Relaxed structures: VWN2

The amount of Co in VWN2 was varied, by putting it in place of one V atom (site 1 of 2) in cells of 36 and 24 atoms. In each cell the atoms and the lattice relaxed.

VWN2 (P-6m2), relaxed in PBEsol (VASP):
{"group": "P-6m2", "cell": {"a": 2.789, "c": 16.522}, "sites": [["N", "2i", "2/3", "1/3", 0.079], ["N", "2i", "2/3", "1/3", 0.2368], ["N", "2i", "2/3", "1/3", 0.4079], ["V", "1a", 0, 0, 0], ["V", "2g", 0, 0, 0.1572], ["W", "1b", 0, 0, 0.5], ["W", "2g", 0, 0, 0.3228]]}

Co substituting for V (site 1 of 2) in VWN2 (P-6m2), 11.1% Co, spin-polarized, relaxed in PBEsol (VASP):
{"group": "P-62m", "cell": {"a": 4.839, "c": 16.471}, "sites": [["Co", "1a", 0, 0, 0], ["N", "6i", 0, 0.6556, 0.0803], ["N", "6i", 0, 0.6666, 0.4084], ["N", "6i", 0, 0.6678, 0.2371], ["V", "2c", "1/3", "2/3", 0], ["V", "2e", 0, 0, 0.155], ["V", "4h", "1/3", "2/3", 0.1565], ["W", "1b", 0, 0, 0.5], ["W", "2d", "1/3", "2/3", 0.5], ["W", "2e", 0, 0, 0.3226], ["W", "4h", "1/3", "2/3", 0.3226]]}

Co substituting for V (site 1 of 2) in VWN2 (P-6m2), 16.7% Co, spin-polarized, relaxed in PBEsol (VASP):
{"group": "Amm2", "cell": {"a": 32.847, "b": 2.793, "c": 4.861}, "sites": [["Co", "2a", 0, 0, 0.8991], ["N", "4c", 0.041, 0, 0.3464], ["N", "4c", 0.118, 0, 0.3412], ["N", "4c", 0.2033, 0, 0.3417], ["N", "4c", 0.2948, 0, 0.3408], ["N", "4c", 0.3808, 0, 0.3406], ["N", "4c", 0.4603, 0, 0.3407], ["V", "2b", 0.5, 0, 0.0075], ["V", "4c", 0.0759, 0, 0.0123], ["V", "4c", 0.421, 0, 0.0075], ["W", "4c", 0.1602, 0, 0.0082], ["W", "4c", 0.249, 0, 0.0087], ["W", "4c", 0.3378, 0, 0.0075]]}
